Relaxed structures: PdGaF6

Films of PdGaF6 with (010) faces were cut to different thicknesses. Each has the bulk's composition, and bare surfaces. Indices refer to the conventional cell of the ordered crystal (P-1). The in-plane lattice was held at the bulk's, and all atoms relaxed.

PdGaF6 (P-1), relaxed in PBEsol:
{"group": "P-1", "cell": {"a": 4.986, "b": 5.001, "c": 5.315, "alpha": 62.52, "beta": 89.7, "gamma": 61.18}, "sites": [["F", "2i", 0.1191, 0.1324, 0.2558], ["F", "2i", 0.253, 0.1416, 0.7465], ["F", "2i", 0.4039, 0.4638, 0.2684], ["Ga", "1f", 0.5, 0, 0.5], ["Pd", "1a", 0, 0, 0]]}

The (010) surface of PdGaF6 (P-1), 3.7 Å film, relaxed in r2SCAN:
8
Lattice="4.9253 -0.0034 0 -0.0316 5.3067 0 0 0 16.4615" pbc="T T F"
F 0.886 5.118 6.684
F 3.964 3.386 7.518
F 3.531 0.784 7.577
Pd 2.543 2.29 8.231
Ga 0.064 4.945 8.231
F 1.121 1.193 8.944
F 1.554 3.796 8.884
F 4.168 4.768 9.777

The (010) surface of PdGaF6 (P-1), 3.7 Å film, relaxed in PBEsol:
8
Lattice="4.9864 0.0001 0 -0.0281 5.3153 0 0 0 16.4615" pbc="T T F"
F 0.848 5.101 6.665
F 3.974 3.402 7.521
F 3.564 0.801 7.576
Pd 2.576 2.295 8.231
Ga 0.068 4.953 8.231
F 1.178 1.189 8.941
F 1.588 3.79 8.886
F 4.276 4.805 9.796

The (010) surface of PdGaF6 (P-1), 7.5 Å film, relaxed in r2SCAN:
16
Lattice="4.9253 -0.0034 0 -0.0316 5.3067 0 0 0 20.1937" pbc="T T F"
F 0.823 5.154 6.588
F 3.463 0.688 7.741
F 4.091 3.34 7.682
Ga 0.11 4.982 8.175
Pd 2.56 2.31 8.325
F 1.636 3.944 8.839
F 0.973 1.305 8.864
F 4.318 4.775 9.893
F 3.31 2.094 10.3
F 1.761 0.261 11.33
F 1.067 2.929 11.355
Pd 0.143 4.563 11.868
Ga 2.592 1.891 12.019
F 4.196 0.874 12.453
F 3.537 3.529 12.511
F 1.879 1.718 13.606

The (010) surface of PdGaF6 (P-1), 7.5 Å film, relaxed in PBEsol:
16
Lattice="4.9864 0.0001 0 -0.0281 5.3153 0 0 0 20.1937" pbc="T T F"
F 0.798 5.091 6.538
F 3.526 0.683 7.718
F 4.132 3.323 7.674
Ga 0.133 4.96 8.154
Pd 2.614 2.288 8.317
F 1.025 1.277 8.827
F 1.671 3.913 8.817
F 4.406 4.791 9.879
F 3.321 2.095 10.315
F 1.744 0.294 11.366
F 1.07 2.973 11.377
Pd 0.127 4.597 11.876
Ga 2.608 1.925 12.04
F 4.229 0.887 12.476
F 3.595 3.563 12.52
F 1.943 1.795 13.655

The (010) surface of PdGaF6 (P-1), 11.2 Å film, relaxed in r2SCAN:
24
Lattice="4.9253 -0.0034 0 -0.0316 5.3067 0 0 0 23.9259" pbc="T T F"
F 0.807 5.236 6.589
F 4.072 3.392 7.781
F 3.43 0.648 7.885
Ga 0.1 5.014 8.174
Pd 2.492 2.328 8.301
F 0.926 1.298 8.913
F 1.561 3.968 8.854
F 4.376 4.776 10.161
F 3.382 2.104 10.356
F 1.761 0.266 11.394
F 1.055 2.954 11.409
Ga 2.638 1.928 11.963
Pd 0.16 4.583 11.963
F 4.221 0.901 12.517
F 3.516 3.59 12.532
F 1.895 1.752 13.57
F 0.869 4.387 13.765
F 4.351 2.558 15.013
F 3.684 5.195 15.072
Pd 2.784 1.527 15.625
Ga 0.22 4.152 15.752
F 1.846 3.208 16.041
F 1.204 0.464 16.145
F 4.437 3.926 17.337

The (010) surface of PdGaF6 (P-1), 11.2 Å film, relaxed in PBEsol:
24
Lattice="4.9864 0.0001 0 -0.0281 5.3153 0 0 0 23.9259" pbc="T T F"
F 0.768 5.144 6.552
F 4.106 3.35 7.77
F 3.481 0.622 7.861
Ga 0.106 4.971 8.167
Pd 2.539 2.288 8.292
F 1.594 3.917 8.828
F 0.965 1.261 8.869
F 4.467 4.769 10.136
F 3.398 2.084 10.332
F 1.772 0.27 11.409
F 1.075 2.959 11.423
Ga 2.672 1.933 11.963
Pd 0.165 4.59 11.963
F 4.27 0.907 12.503
F 3.573 3.595 12.517
F 1.947 1.782 13.594
F 0.849 4.412 13.79
F 4.38 2.605 15.057
F 3.723 5.264 15.098
Pd 2.806 1.578 15.634
Ga 0.224 4.21 15.759
F 1.863 3.243 16.065
F 1.239 0.516 16.156
F 4.549 4.037 17.374
